Relaxed structures: ScAl2Si

One point defect at a time was put into ScAl2Si: Al vacancy (site 2 of 2); Al-on-Si antisite; Sc vacancy. The perfect cell has 36 atoms. Its lattice was held, and the atoms relaxed.

A neutral Al vacancy (site 2 of 2) in ScAl2Si (I-4m2), 36-atom cell, relaxed in r2SCAN:
{"group": "I-4m2", "cell": {"a": 11.663, "c": 8.668}, "sites": [["Al", "2b", 0, 0, 0.5], ["Al", "8g", 0.1676, 0.1676, 0], ["Al", "8h", 0.1629, 0.3371, 0.75], ["Al", "8i", 0, 0.1591, 0.2459], ["Al", "8i", 0, 0.3373, 0.446], ["Sc", "2a", 0, 0, 0], ["Sc", "8g", 0.1657, 0.1657, 0.5], ["Sc", "8i", 0, 0.3339, 0.0062], ["Si", "2d", 0, 0.5, 0.75], ["Si", "8h", 0.1732, 0.3268, 0.25], ["Si", "8i", 0, 0.1673, 0.7487]]}

A neutral Al vacancy (site 2 of 2) in ScAl2Si (I-4m2), 36-atom cell, relaxed in PBEsol:
{"group": "I-4m2", "cell": {"a": 11.618, "c": 8.631}, "sites": [["Al", "2b", 0, 0, 0.5], ["Al", "8g", 0.1674, 0.1674, 0], ["Al", "8h", 0.164, 0.336, 0.75], ["Al", "8i", 0, 0.1619, 0.2471], ["Al", "8i", 0, 0.3364, 0.4627], ["Sc", "2a", 0, 0, 0], ["Sc", "8g", 0.166, 0.166, 0.5], ["Sc", "8i", 0, 0.3332, 0.0054], ["Si", "2d", 0, 0.5, 0.75], ["Si", "8h", 0.1709, 0.3291, 0.25], ["Si", "8i", 0, 0.1672, 0.7483]]}

A neutral Al-on-Si antisite in ScAl2Si (I-4m2), 36-atom cell, relaxed in r2SCAN:
{"group": "I-4m2", "cell": {"a": 11.663, "c": 8.668}, "sites": [["Al", "2a", 0, 0, 0], ["Al", "2b", 0, 0, 0.5], ["Al", "2c", 0, 0.5, 0.25], ["Al", "8g", 0.1684, 0.1684, 0.5], ["Al", "8h", 0.1667, 0.3333, 0.75], ["Al", "8i", 0, 0.1659, 0.2589], ["Al", "8i", 0, 0.3335, 0.0011], ["Sc", "2d", 0, 0.5, 0.75], ["Sc", "8h", 0.1663, 0.3337, 0.25], ["Sc", "8i", 0, 0.1689, 0.7523], ["Si", "8g", 0.1661, 0.1661, 0], ["Si", "8i", 0, 0.3328, 0.4996]]}

A neutral Al-on-Si antisite in ScAl2Si (I-4m2), 36-atom cell, relaxed in PBEsol:
{"group": "I-4m2", "cell": {"a": 11.618, "c": 8.631}, "sites": [["Al", "2a", 0, 0, 0], ["Al", "2b", 0, 0, 0.5], ["Al", "2c", 0, 0.5, 0.25], ["Al", "8g", 0.1683, 0.1683, 0.5], ["Al", "8h", 0.1667, 0.3333, 0.75], ["Al", "8i", 0, 0.1659, 0.2558], ["Al", "8i", 0, 0.3338, 0.0009], ["Sc", "2d", 0, 0.5, 0.75], ["Sc", "8h", 0.1663, 0.3337, 0.25], ["Sc", "8i", 0, 0.1689, 0.7524], ["Si", "8g", 0.1662, 0.1662, 0], ["Si", "8i", 0, 0.3327, 0.4996]]}

A neutral Sc vacancy in ScAl2Si (I-4m2), 36-atom cell, relaxed in r2SCAN:
{"group": "I-4m2", "cell": {"a": 11.663, "c": 8.668}, "sites": [["Al", "2b", 0, 0, 0.5], ["Al", "2c", 0, 0.5, 0.25], ["Al", "8g", 0.1432, 0.1432, 0], ["Al", "8h", 0.1667, 0.3333, 0.75], ["Al", "8i", 0, 0.1671, 0.254], ["Al", "8i", 0, 0.3344, 0.5054], ["Sc", "8g", 0.1721, 0.1721, 0.5], ["Sc", "8i", 0, 0.3324, 0.0012], ["Si", "2d", 0, 0.5, 0.75], ["Si", "8h", 0.166, 0.334, 0.25], ["Si", "8i", 0, 0.1709, 0.7463]]}

A neutral Sc vacancy in ScAl2Si (I-4m2), 36-atom cell, relaxed in PBEsol:
{"group": "I-4m2", "cell": {"a": 11.618, "c": 8.631}, "sites": [["Al", "2b", 0, 0, 0.5], ["Al", "2c", 0, 0.5, 0.25], ["Al", "8g", 0.1441, 0.1441, 0], ["Al", "8h", 0.1669, 0.3331, 0.75], ["Al", "8i", 0, 0.1666, 0.2538], ["Al", "8i", 0, 0.3345, 0.5038], ["Sc", "8g", 0.1718, 0.1718, 0.5], ["Sc", "8i", 0, 0.3325, 0.0012], ["Si", "2d", 0, 0.5, 0.75], ["Si", "8h", 0.1663, 0.3337, 0.25], ["Si", "8i", 0, 0.1711, 0.7456]]}
